Relaxed structures: Rh4Pt

One point defect at a time was put into Rh4Pt: Rh vacancy; Pt-on-Rh antisite. The perfect cell has 30 atoms. Its lattice was held, and the atoms relaxed.

A neutral Rh vacancy in Rh4Pt (I4/m), 30-atom cell, relaxed in r2SCAN:
29
Lattice="-3.0264 3.0264 -5.7424 -3.0264 3.0264 5.7424 6.0527 6.0527 0" pbc="T T T"
Pt -0.016 6.016 -3.864
Rh -2.407 4.843 -3.843
Rh 2.424 7.254 -3.838
Pt -3.017 3.026 -1.918
Rh -0.593 4.228 -1.927
Rh -4.211 5.482 -1.893
Rh 1.814 5.456 -1.918
Rh 4.231 6.636 -1.906
Rh -1.846 6.652 -1.904
Rh 0.591 7.893 -1.91
Rh -1.171 2.422 0
Rh 1.209 3.611 0
Rh 3.616 4.84 0
Rh -2.458 4.873 0
Pt -5.982 6.081 0
Pt -0.031 6.062 0
Rh 2.429 7.252 0
Rh -1.243 8.471 0
Rh 1.206 9.69 0
Pt -3.017 3.026 1.918
Rh -0.593 4.228 1.927
Rh -4.211 5.482 1.893
Rh 1.814 5.456 1.918
Rh 4.231 6.636 1.906
Rh -1.846 6.652 1.904
Rh 0.591 7.893 1.91
Rh -2.407 4.843 3.843
Rh 2.424 7.254 3.838
Pt -0.016 6.016 3.864

A neutral Rh vacancy in Rh4Pt (I4/m), 30-atom cell, relaxed in PBEsol:
29
Lattice="-3.0098 3.0098 -5.7115 -3.0098 3.0098 5.7115 6.0195 6.0195 0" pbc="T T T"
Rh -2.396 4.817 -3.821
Pt -0.016 5.986 -3.841
Rh 2.411 7.215 -3.816
Pt -3.002 3.01 -1.907
Rh -0.591 4.205 -1.916
Rh -4.189 5.449 -1.885
Rh 1.805 5.425 -1.908
Rh -1.833 6.615 -1.894
Rh 4.209 6.605 -1.898
Rh 0.589 7.846 -1.902
Rh -1.169 2.41 0
Rh 1.203 3.594 0
Rh -2.441 4.845 0
Rh 3.6 4.816 0
Pt -5.953 6.046 0
Pt -0.027 6.026 0
Rh 2.415 7.212 0
Rh -1.232 8.423 0
Rh 1.195 9.634 0
Pt -3.002 3.01 1.907
Rh -0.591 4.205 1.916
Rh -4.189 5.449 1.885
Rh 1.805 5.425 1.908
Rh -1.833 6.615 1.894
Rh 4.209 6.605 1.898
Rh 0.589 7.846 1.902
Rh -2.396 4.817 3.821
Pt -0.016 5.986 3.841
Rh 2.411 7.215 3.816

A neutral Pt-on-Rh antisite in Rh4Pt (I4/m), 30-atom cell, relaxed in r2SCAN:
30
Lattice="-3.0264 3.0264 -5.7424 -3.0264 3.0264 5.7424 6.0527 6.0527 0" pbc="T T T"
Rh -2.442 4.854 -3.82
Pt 0.004 6.065 -3.817
Rh 2.432 7.253 -3.827
Rh -0.594 4.226 -1.915
Rh -4.23 5.444 -1.929
Rh 1.827 5.462 -1.912
Rh -1.816 6.645 -1.925
Rh 4.224 6.648 -1.916
Rh 0.596 7.88 -1.915
Pt 3.025 9.075 -1.913
Rh -1.201 2.434 0
Rh 1.197 3.638 0
Rh -2.425 4.834 0
Rh 3.623 4.858 0
Pt 6.04 6.045 0
Pt -0.001 6.054 0
Pt -3.623 7.254 0
Rh 2.432 7.252 0
Rh -1.188 8.493 0
Rh 1.197 9.668 0
Rh -0.594 4.226 1.915
Rh -4.23 5.444 1.929
Rh 1.827 5.462 1.912
Rh -1.816 6.645 1.925
Rh 4.224 6.648 1.916
Rh 0.596 7.88 1.915
Pt 3.025 9.075 1.913
Rh -2.442 4.854 3.82
Pt 0.004 6.065 3.817
Rh 2.432 7.253 3.827

A neutral Pt-on-Rh antisite in Rh4Pt (I4/m), 30-atom cell, relaxed in PBEsol:
30
Lattice="-3.0098 3.0098 -5.7115 -3.0098 3.0098 5.7115 6.0195 6.0195 0" pbc="T T T"
Rh -2.427 4.827 -3.799
Pt 0.004 6.031 -3.797
Rh 2.418 7.214 -3.806
Rh -0.592 4.203 -1.905
Rh -4.207 5.414 -1.917
Rh 1.816 5.431 -1.902
Rh -1.806 6.61 -1.914
Rh 4.202 6.612 -1.905
Rh 0.594 7.837 -1.904
Pt 3.009 9.026 -1.903
Rh -1.194 2.418 0
Rh 1.19 3.618 0
Rh -2.411 4.808 0
Rh 3.603 4.83 0
Pt -0.001 6.021 0
Pt 6.007 6.012 0
Pt -3.604 7.214 0
Rh 2.417 7.213 0
Rh -1.182 8.446 0
Rh 1.192 9.617 0
Rh -0.592 4.203 1.905
Rh -4.207 5.414 1.917
Rh 1.816 5.431 1.902
Rh -1.806 6.61 1.914
Rh 4.202 6.612 1.905
Rh 0.594 7.837 1.904
Pt 3.009 9.026 1.903
Rh -2.427 4.827 3.799
Pt 0.004 6.031 3.797
Rh 2.418 7.214 3.806
